Crystal record: Co2Pd5Ni5 (C2/m)

This crystal was modelled from Co2Pt5Ni5 (C2/m) by replacing Pt by Pd.

Our DFT code relaxed the cell in r2SCAN, with our DFT code's soft PAW datasets, plane waves to 500 eV, Gaussian smearing of 0.1 eV. That geometry also served for the hybrid HSE06 (our DFT code). A copy was also relaxed with PBEsol (our DFT code).

Computing times, on virtual CPUs of a shared AMD EPYC server
Method | k-points | One run
r2SCAN (our DFT code) | 9×9×4 | 3.8 min on 6 CPUs
r2SCAN (VASP) | 9×9×4 | not given
PBEsol (our DFT code) | 9×9×4 | 97 s on 4 CPUs
r2SCAN+rVV10 (our DFT code) | 9×9×4 | 2.8 min on 2 CPUs
HSE06 (our DFT code) | 9×9×4 | 3.7 min on 16 CPUs
PBEsol+DMFT (w2dynamics) | 10×10×10 | not given
One run is the wall time to compute the 12-atom cell from scratch, at fixed geometry with those k-points, plus any analysis of its bands, orbitals and charges, which differs between methods. DMFT's k-points and times are for primitive cells, which can have fewer atoms, and one run covers its bands and all the iterations of its loop.

r2SCAN tends to overstate a metal's moments. HSE06 tends to make a metal's bands too wide and its moments too large, so a GGA is often nearer to measurement. The density of states is a broadened average over interpolated bands, and can be 20% or more from the value at the Fermi level itself. Bulk Co2Pd5Ni5 was computed with parallel spins. At its relaxed geometry under PBEsol, the lower of two antiparallel starts ends about 30 meV per magnetic atom higher, and no other order was tried.

The crystal is monoclinic (C2/m). Its primitive cell in extended XYZ format, in Å:
12
Lattice="5.6362 -1.7922 0.0018 5.6362 1.7922 0.0018 -3.7912 0 7.4678" pbc="T T T"
Co 3.692 0 0.023
Co 3.79 0 7.448
Ni 0 0 0
Ni -1.907 0 5.711
Ni 9.388 0 1.76
Ni 0.017 0 3.724
Ni 7.464 0 3.747
Pd 3.741 0 3.736
Pd 1.902 0 1.843
Pd 5.579 0 5.629
Pd 1.906 0 5.656
Pd 5.575 0 1.816

At 0 K, the machine-learned potential SevenNet-0 finds no imaginary vibration in a supercell of 48 atoms. In r2SCAN it is unstable against its elements.

Property | Method and value
Formation energy (eV/atom) | r2SCAN gives 0.026, PBEsol gives 0.038
Spin moment per atom (μB) | r2SCAN gives 0.80, HSE06 gives 0.85, PBEsol gives 0.73
Volume per atom (Å³) | r2SCAN gives 12.57, PBEsol gives 12.29
Density of states within 0.4 eV of E_F (states/eV per atom) | r2SCAN gives 0.98, HSE06 gives 0.32, PBEsol gives 1.29

It has no band gap in r2SCAN. It has none in HSE06 either. Dynamical mean-field theory (PBEsol+DMFT in w2dynamics; U = 7.3 eV and J = 0.88 eV on Co d; U = 8.5 eV and J = 0.93 eV on Ni d; U = 5.1 eV and J = 0.7 eV on Pd d) describes the paramagnet at 600 K. Such results depend on U and J. The paramagnet is a bad metal, in which d electrons of Co scatter too strongly to form quasiparticles, so it has no mass enhancement. It has unscreened d moments of up to 1.7 μB.